Relaxed structures: ZnGeN2

In ZnGeN2, every Ge atom was replaced by Si or Sn. Each began in the structure of ZnGeN2, and the atoms and the lattice relaxed within its symmetry.

ZnSiN2 (Pna21), held on the lattice of ZnGeN2, relaxed in PBEsol (VASP):
{"group": "Pna2_1", "cell": {"a": 5.447, "b": 6.412, "c": 5.189}, "sites": [["N", "4a", 0.0548, 0.0978, 0.3447], ["N", "4a", 0.112, 0.6533, 0.4068], ["Si", "4a", 0.0709, 0.1254, 0.0004], ["Zn", "4a", 0.0874, 0.6251, 0.9991]]}
